Relaxed structures: K2PdS2

In K2PdS2, one Pd atom in 7 was replaced by Cu, Ga or Sb. All runs used one cell of 35 atoms, in which the atoms and the lattice relaxed.

Cu substituting for Pd in K2PdS2 (Immm), 1 in 7, spin-polarized, relaxed in r2SCAN:
{"group": "C2/m", "cell": {"a": 19.389, "b": 9.356, "c": 10.156, "beta": 113.58}, "sites": [["Cu", "2c", 0, 0, 0.5], ["K", "4g", 0, 0.1904, 0], ["K", "8j", 0.0722, 0.3098, 0.4279], ["K", "8j", 0.1434, 0.1916, 0.8594], ["K", "8j", 0.215, 0.3089, 0.2858], ["Pd", "4i", 0.0714, 0.5, 0.928], ["Pd", "4i", 0.1416, 0, 0.3588], ["Pd", "4i", 0.2146, 0.5, 0.7844], ["S", "4i", 0.0085, 0, 0.2761], ["S", "4i", 0.0622, 0.5, 0.1548], ["S", "4i", 0.0807, 0.5, 0.7011], ["S", "4i", 0.1315, 0, 0.5842], ["S", "4i", 0.1519, 0, 0.1321], ["S", "4i", 0.205, 0.5, 0.0114], ["S", "4i", 0.2244, 0.5, 0.5581]]}

Cu substituting for Pd in K2PdS2 (Immm), 1 in 7, spin-polarized, relaxed in PBEsol:
{"group": "C2/m", "cell": {"a": 19.271, "b": 9.325, "c": 10.042, "beta": 114.28}, "sites": [["Cu", "2c", 0, 0, 0.5], ["K", "4g", 0, 0.1907, 0], ["K", "8j", 0.0721, 0.3094, 0.4282], ["K", "8j", 0.1435, 0.1919, 0.8596], ["K", "8j", 0.2148, 0.3087, 0.2857], ["Pd", "4i", 0.0715, 0.5, 0.9281], ["Pd", "4i", 0.1416, 0, 0.3589], ["Pd", "4i", 0.2146, 0.5, 0.7843], ["S", "4i", 0.0085, 0, 0.2763], ["S", "4i", 0.0621, 0.5, 0.1547], ["S", "4i", 0.0808, 0.5, 0.7013], ["S", "4i", 0.1315, 0, 0.5841], ["S", "4i", 0.1518, 0, 0.1324], ["S", "4i", 0.205, 0.5, 0.0113], ["S", "4i", 0.2246, 0.5, 0.5581]]}

Ga substituting for Pd in K2PdS2 (Immm), 1 in 7, relaxed in r2SCAN:
{"group": "C2/m", "cell": {"a": 19.485, "b": 9.371, "c": 10.2, "beta": 113.62}, "sites": [["Ga", "2c", 0, 0, 0.5], ["K", "4g", 0, 0.1931, 0], ["K", "8j", 0.0736, 0.316, 0.4247], ["K", "8j", 0.1457, 0.1947, 0.8659], ["K", "8j", 0.2146, 0.3079, 0.2845], ["Pd", "4i", 0.0716, 0.5, 0.9262], ["Pd", "4i", 0.1402, 0, 0.36], ["Pd", "4i", 0.2149, 0.5, 0.7848], ["S", "4i", 0.0062, 0, 0.2739], ["S", "4i", 0.0626, 0.5, 0.1541], ["S", "4i", 0.0814, 0.5, 0.699], ["S", "4i", 0.1314, 0, 0.5881], ["S", "4i", 0.1515, 0, 0.132], ["S", "4i", 0.2056, 0.5, 0.0116], ["S", "4i", 0.2248, 0.5, 0.5585]]}

Ga substituting for Pd in K2PdS2 (Immm), 1 in 7, relaxed in PBEsol:
{"group": "C2/m", "cell": {"a": 19.356, "b": 9.344, "c": 10.083, "beta": 114.24}, "sites": [["Ga", "2c", 0, 0, 0.5], ["K", "4g", 0, 0.194, 0], ["K", "8j", 0.0734, 0.3158, 0.4249], ["K", "8j", 0.1459, 0.195, 0.8664], ["K", "8j", 0.2141, 0.3079, 0.2838], ["Pd", "4i", 0.0716, 0.5, 0.9261], ["Pd", "4i", 0.1401, 0, 0.3603], ["Pd", "4i", 0.2152, 0.5, 0.7847], ["S", "4i", 0.0064, 0, 0.272], ["S", "4i", 0.0625, 0.5, 0.154], ["S", "4i", 0.0817, 0.5, 0.6993], ["S", "4i", 0.1326, 0, 0.5887], ["S", "4i", 0.1514, 0, 0.133], ["S", "4i", 0.2055, 0.5, 0.0112], ["S", "4i", 0.2253, 0.5, 0.5587]]}

Sb substituting for Pd in K2PdS2 (Immm), 1 in 7, spin-polarized, relaxed in r2SCAN:
{"group": "C2", "cell": {"a": 19.646, "b": 9.426, "c": 10.27, "beta": 113.91}, "sites": [["K", "2a", 0, 0.2634, 0], ["K", "2a", 0, 0.8716, 0], ["K", "4c", 0.0721, 0.7651, 0.4294], ["K", "4c", 0.0752, 0.3916, 0.4269], ["K", "4c", 0.1433, 0.2628, 0.8557], ["K", "4c", 0.1441, 0.8789, 0.858], ["K", "4c", 0.2097, 0.3771, 0.2797], ["K", "4c", 0.2109, 0.7633, 0.2826], ["Pd", "4c", 0.0711, 0.5704, 0.9285], ["Pd", "4c", 0.1454, 0.0693, 0.3538], ["Pd", "4c", 0.2126, 0.5717, 0.7859], ["S", "4c", 0.0126, 0.0618, 0.2531], ["S", "4c", 0.0614, 0.5701, 0.1533], ["S", "4c", 0.0799, 0.5724, 0.7034], ["S", "4c", 0.147, 0.0629, 0.5873], ["S", "4c", 0.1552, 0.0712, 0.1301], ["S", "4c", 0.2035, 0.5705, 0.0106], ["S", "4c", 0.223, 0.5736, 0.5627], ["Sb", "2b", 0, 0.0998, 0.5]]}

Sb substituting for Pd in K2PdS2 (Immm), 1 in 7, spin-polarized, relaxed in PBEsol:
{"group": "C2", "cell": {"a": 19.523, "b": 9.397, "c": 10.158, "beta": 114.56}, "sites": [["K", "2a", 0, 0.2637, 0], ["K", "2a", 0, 0.8704, 0], ["K", "4c", 0.0723, 0.7661, 0.4305], ["K", "4c", 0.075, 0.3912, 0.4276], ["K", "4c", 0.1436, 0.2636, 0.8562], ["K", "4c", 0.1441, 0.8786, 0.8581], ["K", "4c", 0.2092, 0.3767, 0.279], ["K", "4c", 0.2106, 0.7635, 0.2823], ["Pd", "4c", 0.0712, 0.5702, 0.9288], ["Pd", "4c", 0.1452, 0.0691, 0.354], ["Pd", "4c", 0.2126, 0.5719, 0.7856], ["S", "4c", 0.0126, 0.0609, 0.252], ["S", "4c", 0.0611, 0.5695, 0.1531], ["S", "4c", 0.08, 0.5727, 0.7038], ["S", "4c", 0.1481, 0.0631, 0.588], ["S", "4c", 0.1552, 0.0712, 0.1303], ["S", "4c", 0.2035, 0.5707, 0.0103], ["S", "4c", 0.2232, 0.574, 0.5628], ["Sb", "2b", 0, 0.0995, 0.5]]}
